Relaxed structures: Fe5PtCoNi3

Biaxial strain was applied to Fe5PtCoNi3 in the (001) plane. Positive strain is tensile. The atoms and the rest of the lattice relaxed, so that the only stress is the imposed one.

Fe5PtCoNi3 (P4mm), -1.6% biaxial strain in the (001) plane, spin-polarized, relaxed in PBEsol (VASP):
{"group": "P4mm", "cell": {"a": 2.516, "c": 17.747}, "sites": [["Co", "1b", 0.5, 0.5, 0.1089], ["Fe", "1a", 0, 0, 0.0123], ["Fe", "1a", 0, 0, 0.2044], ["Fe", "1a", 0, 0, 0.3995], ["Fe", "1a", 0, 0, 0.5944], ["Fe", "1a", 0, 0, 0.7893], ["Ni", "1b", 0.5, 0.5, 0.3017], ["Ni", "1b", 0.5, 0.5, 0.4966], ["Ni", "1b", 0.5, 0.5, 0.6922], ["Pt", "1b", 0.5, 0.5, 0.9007]]}

Fe5PtCoNi3 (P4mm), -0.8% biaxial strain in the (001) plane, spin-polarized, relaxed in PBEsol (VASP):
{"group": "P4mm", "cell": {"a": 2.537, "c": 17.578}, "sites": [["Co", "1b", 0.5, 0.5, 0.109], ["Fe", "1a", 0, 0, 0.0128], ["Fe", "1a", 0, 0, 0.2041], ["Fe", "1a", 0, 0, 0.3992], ["Fe", "1a", 0, 0, 0.5944], ["Fe", "1a", 0, 0, 0.7895], ["Ni", "1b", 0.5, 0.5, 0.3013], ["Ni", "1b", 0.5, 0.5, 0.4965], ["Ni", "1b", 0.5, 0.5, 0.6923], ["Pt", "1b", 0.5, 0.5, 0.901]]}

Fe5PtCoNi3 (P4mm), +0.8% biaxial strain in the (001) plane, spin-polarized, relaxed in PBEsol (VASP):
{"group": "P4mm", "cell": {"a": 2.578, "c": 17.235}, "sites": [["Co", "1b", 0.5, 0.5, 0.1099], ["Fe", "1a", 0, 0, 0.014], ["Fe", "1a", 0, 0, 0.2033], ["Fe", "1a", 0, 0, 0.3986], ["Fe", "1a", 0, 0, 0.5941], ["Fe", "1a", 0, 0, 0.7898], ["Ni", "1b", 0.5, 0.5, 0.3003], ["Ni", "1b", 0.5, 0.5, 0.496], ["Ni", "1b", 0.5, 0.5, 0.6922], ["Pt", "1b", 0.5, 0.5, 0.9018]]}

Fe5PtCoNi3 (P4mm), +1.6% biaxial strain in the (001) plane, spin-polarized, relaxed in PBEsol (VASP):
{"group": "P4mm", "cell": {"a": 2.598, "c": 17.043}, "sites": [["Co", "1b", 0.5, 0.5, 0.1108], ["Fe", "1a", 0, 0, 0.015], ["Fe", "1a", 0, 0, 0.2027], ["Fe", "1a", 0, 0, 0.3981], ["Fe", "1a", 0, 0, 0.5938], ["Fe", "1a", 0, 0, 0.79], ["Ni", "1b", 0.5, 0.5, 0.2997], ["Ni", "1b", 0.5, 0.5, 0.4956], ["Ni", "1b", 0.5, 0.5, 0.6921], ["Pt", "1b", 0.5, 0.5, 0.9023]]}

Fe5PtCoNi3 (P4mm), +1.6% biaxial strain in the (001) plane, other dimensions held, spin-polarized, relaxed in PBEsol (VASP):
{"group": "P4mm", "cell": {"a": 2.598, "c": 17.411}, "sites": [["Co", "1b", 0.5, 0.5, 0.1098], ["Fe", "1a", 0, 0, 0.0139], ["Fe", "1a", 0, 0, 0.2028], ["Fe", "1a", 0, 0, 0.3985], ["Fe", "1a", 0, 0, 0.5943], ["Fe", "1a", 0, 0, 0.7903], ["Ni", "1b", 0.5, 0.5, 0.3], ["Ni", "1b", 0.5, 0.5, 0.496], ["Ni", "1b", 0.5, 0.5, 0.6925], ["Pt", "1b", 0.5, 0.5, 0.9019]]}
